Cu2ZnSnSTe3 (Cm)

This crystal was built from Cu2CdSnSTe3 (Cm) by replacing Cd by Zn.

Method
We optimised the atoms and lattice with plane-wave r2SCAN in VASP, keeping the symmetry. For comparison we relaxed it with PBEsol (VASP) and the machine-learned potential MACE-MPA-0.

Computing times, on virtual CPUs of a shared AMD EPYC server
Method | k-points | One run
r2SCAN (VASP) | 7×7×7 | not given
r2SCAN (GPAW) | 7×7×7 | 8.8 min on 8 CPUs
PBEsol (VASP) | 7×7×7 | not given
MS0 (VASP) | 7×7×7 | not given
HSE06 (VASP) | 6×6×6 | not given
MACE-MPA-0 | n/a | under 1 s on 1 CPU
One run is the wall time to compute the 8-atom cell from scratch, at fixed geometry with those k-points, plus any analysis of its bands, orbitals and charges, which differs between methods. HSE06 (VASP) takes its exact exchange from every second k-point along each axis.

The formation energy's elemental references include the S8 molecule. The density of states is a broadened average over interpolated bands, and can be 20% or more from the value at the Fermi level itself.

Structure
The crystal is monoclinic (Cm). Its primitive cell in JSON:
{"lattice_angstrom": [[4.1845, -4.2221, -0.0202], [4.1845, 4.2221, -0.0202], [-4.1395, 0.0, 5.9581]], "species": ["S", "Cu", "Cu", "Zn", "Sn", "Te", "Te", "Te"], "fractional": [[0.1196, 0.1196, 0.2166], [0.778, 0.2261, 0.0009], [0.2261, 0.778, 0.0009], [0.4662, 0.4662, 0.4616], [0.0053, 0.0053, 0.47], [0.596, 0.596, 0.199], [0.8645, 0.389, 0.7518], [0.389, 0.8645, 0.7518]]}

Properties
Method | Formation energy (eV/atom) | Volume per atom (Å³) | Bulk modulus (GPa) | Density of states at E_F (states/eV per atom)
r2SCAN | −0.331 | 26.23 | n/a | 0.04
PBEsol | −0.233 | 25.64 | n/a | 0.09
MACE-MPA-0 | −0.287 | 27.15 | 46 | n/a

It has no band gap in r2SCAN, and the states at the Fermi level are mainly Cu d and Te p.

Stability
At 0 K, MACE-MPA-0 finds no imaginary vibration in a supercell of 64 atoms.